PtCo3Si4 (P4mm)

This crystal was derived from PtNi3Si4 (Pmm2; itself made from NiSi by substitution) by replacing Ni by Co.

Method
The geometry is from PBE (VASP, 450 eV cutoff) under symmetry constraints. Values from the machine-learned potential PET-OMat-S follow a separate relaxation.

Computing times, on virtual CPUs of a shared server
Method | k-points | One run
PBE (VASP) | 12×12×4 | 3.2 min on 2 CPUs
PET-OMat-S | n/a | under 1 s on 1 CPU
One run is the wall time to compute the 8-atom cell from scratch, at fixed geometry with those k-points, plus any analysis of its bands, orbitals and charges, which differs between methods.

A machine-learned potential finds that this structure, once disturbed, distorts and gains at least 14 meV per atom. The density of states is a broadened average over interpolated bands, and can be 20% or more from the value at the Fermi level itself. Bulk PtCo3Si4 was computed with parallel spins. At its relaxed geometry under PBE, the lower of two antiparallel starts ends within 15 meV per magnetic atom, so the true order is left open.

Structure
data_PtCo3Si4
_symmetry_space_group_name_H-M 'P4mm'
_symmetry_Int_Tables_number 99
_cell_length_a 3.148
_cell_length_b 3.148
_cell_length_c 9.903
_cell_angle_alpha 90
_cell_angle_beta 90
_cell_angle_gamma 90
loop_
_atom_site_label
_atom_site_fract_x
_atom_site_fract_y
_atom_site_fract_z
Si1 0 0 0.0947
Si2 0.5 0.5 0.4158
Si3 0 0 0.5664
Si4 0.5 0.5 0.9378
Co1 0 0 0.3326
Co2 0.5 0.5 0.1671
Co3 0.5 0.5 0.6529
Pt1 0 0 0.8327

Properties
Property | PBE | PET-OMat-S
Formation energy (eV/atom) | −0.417 | −0.428
Spin moment per atom (μB) | 0.14 | n/a
Volume per atom (Å³) | 12.27 | 12.25
Density of states at E_F (states/eV per atom) | 0.80 | n/a

It has no band gap in PBE, and the states at the Fermi level are mainly Co d. Local-orbital PBE in the program CP2K has no result, as it didn't converge within the allowed steps.

Stability
At 0 K, PET-OMat-S finds it unstable against strain.